Relaxed structures: La6IrTe2

In La6IrTe2, a fraction x of the La atoms was replaced by Lu. Every composition used one cell of 9 atoms with 6 of these sites, and the atoms and the lattice relaxed.

La6IrTe2 (P-62m), relaxed in optPBE-vdW (VASP):
{"group": "P-62m", "cell": {"a": 8.896, "c": 4.1}, "sites": [["Ir", "1a", 0, 0, 0], ["La", "3f", 0, 0.4113, 0], ["La", "3g", 0, 0.759, 0.5], ["Te", "2d", "1/3", "2/3", 0.5]]}

La6IrTe2 (P-62m), relaxed in r2SCAN (our DFT code):
{"group": "P-62m", "cell": {"a": 8.851, "c": 4.098}, "sites": [["Ir", "1a", 0, 0, 0], ["La", "3f", 0, 0.4115, 0], ["La", "3g", 0, 0.7609, 0.5], ["Te", "2d", "1/3", "2/3", 0.5]]}

La6IrTe2 (P-62m), relaxed in HSE06 (our DFT code):
{"group": "P-62m", "cell": {"a": 8.852, "c": 4.073}, "sites": [["Ir", "1a", 0, 0, 0], ["La", "3f", 0, 0.4124, 0], ["La", "3g", 0, 0.7605, 0.5], ["Te", "2d", "1/3", "2/3", 0.5]]}

La6IrTe2 (P-62m), relaxed in vdW-DF2 (SIESTA):
{"group": "P-62m", "cell": {"a": 9.208, "c": 4.213}, "sites": [["Ir", "1a", 0, 0, 0], ["La", "3f", 0, 0.4098, 0], ["La", "3g", 0, 0.7628, 0.5], ["Te", "2d", "1/3", "2/3", 0.5]]}

La4Lu2IrTe2 (Amm2), unstable to distortion according to a learned potential, relaxed in optPBE-vdW (VASP):
{"group": "Amm2", "cell": {"a": 3.995, "b": 15.15, "c": 8.795}, "sites": [["Ir", "2a", 0, 0, 0.0099], ["La", "2a", 0, 0, 0.5847], ["La", "2b", 0.5, 0, 0.2485], ["La", "4e", 0.5, 0.1225, 0.8766], ["Lu", "4d", 0, 0.1991, 0.2025], ["Te", "4e", 0.5, 0.1716, 0.4993]]}

La4Lu2IrTe2 (Amm2), unstable to distortion according to a learned potential, relaxed in r2SCAN (our DFT code):
{"group": "Amm2", "cell": {"a": 3.993, "b": 15.045, "c": 8.706}, "sites": [["Ir", "2a", 0, 0, 0.0173], ["La", "2a", 0, 0, 0.5814], ["La", "2b", 0.5, 0, 0.2505], ["La", "4e", 0.5, 0.1202, 0.8761], ["Lu", "4d", 0, 0.1987, 0.2014], ["Te", "4e", 0.5, 0.1736, 0.498]]}

La2Lu4IrTe2 (Amm2), relaxed in optPBE-vdW (VASP):
{"group": "Amm2", "cell": {"a": 3.988, "b": 14.302, "c": 8.84}, "sites": [["Ir", "2a", 0, 0, 0.9567], ["La", "4e", 0.5, 0.1211, 0.1282], ["Lu", "2a", 0, 0, 0.4123], ["Lu", "2b", 0.5, 0, 0.749], ["Lu", "4d", 0, 0.1904, 0.8077], ["Te", "4e", 0.5, 0.1627, 0.505]]}

La2Lu4IrTe2 (Amm2), relaxed in r2SCAN (our DFT code):
{"group": "Amm2", "cell": {"a": 4.01, "b": 14.038, "c": 8.832}, "sites": [["Ir", "2a", 0, 0, 0.9506], ["La", "4e", 0.5, 0.1192, 0.1274], ["Lu", "2a", 0, 0, 0.4135], ["Lu", "2b", 0.5, 0, 0.7506], ["Lu", "4d", 0, 0.1915, 0.809], ["Te", "4e", 0.5, 0.1616, 0.5062]]}

La2Lu4IrTe2 (Amm2), relaxed in HSE06 (our DFT code):
{"group": "Amm2", "cell": {"a": 4.049, "b": 14.073, "c": 8.876}, "sites": [["Ir", "2a", 0, 0, 0.9518], ["La", "4e", 0.5, 0.1196, 0.1264], ["Lu", "2a", 0, 0, 0.4088], ["Lu", "2b", 0.5, 0, 0.7533], ["Lu", "4d", 0, 0.1909, 0.8109], ["Te", "4e", 0.5, 0.1608, 0.5057]]}

La2Lu4IrTe2 (Amm2), relaxed in vdW-DF2 (SIESTA):
{"group": "Amm2", "cell": {"a": 4.154, "b": 14.495, "c": 9.198}, "sites": [["Ir", "2a", 0, 0, 0.9487], ["La", "4e", 0.5, 0.1214, 0.1273], ["Lu", "2a", 0, 0, 0.4033], ["Lu", "2b", 0.5, 0, 0.7548], ["Lu", "4d", 0, 0.1866, 0.8132], ["Te", "4e", 0.5, 0.1586, 0.5061]]}

LaLu5IrTe2 (Amm2), relaxed in optPBE-vdW (VASP):
{"group": "Amm2", "cell": {"a": 3.93, "b": 15.043, "c": 8.144}, "sites": [["Ir", "2a", 0, 0, 0.9583], ["La", "2b", 0.5, 0, 0.2482], ["Lu", "2a", 0, 0, 0.6156], ["Lu", "4d", 0, 0.1984, 0.2009], ["Lu", "4e", 0.5, 0.1226, 0.8829], ["Te", "4e", 0.5, 0.1737, 0.5052]]}

Lu6IrTe2 (P-62m), relaxed in optPBE-vdW (VASP):
{"group": "P-62m", "cell": {"a": 8.19, "c": 3.94}, "sites": [["Ir", "1a", 0, 0, 0], ["Lu", "3f", 0, 0.388, 0], ["Lu", "3g", 0, 0.758, 0.5], ["Te", "2d", "1/3", "2/3", 0.5]]}

Lu6IrTe2 (P-62m), relaxed in r2SCAN (our DFT code):
{"group": "P-62m", "cell": {"a": 8.109, "c": 3.932}, "sites": [["Ir", "1a", 0, 0, 0], ["Lu", "3f", 0, 0.3887, 0], ["Lu", "3g", 0, 0.7586, 0.5], ["Te", "2d", "1/3", "2/3", 0.5]]}

Lu6IrTe2 (P-62m), relaxed in HSE06 (our DFT code):
{"group": "P-62m", "cell": {"a": 8.177, "c": 3.956}, "sites": [["Ir", "1a", 0, 0, 0], ["Lu", "3f", 0, 0.3875, 0], ["Lu", "3g", 0, 0.7599, 0.5], ["Te", "2d", "1/3", "2/3", 0.5]]}
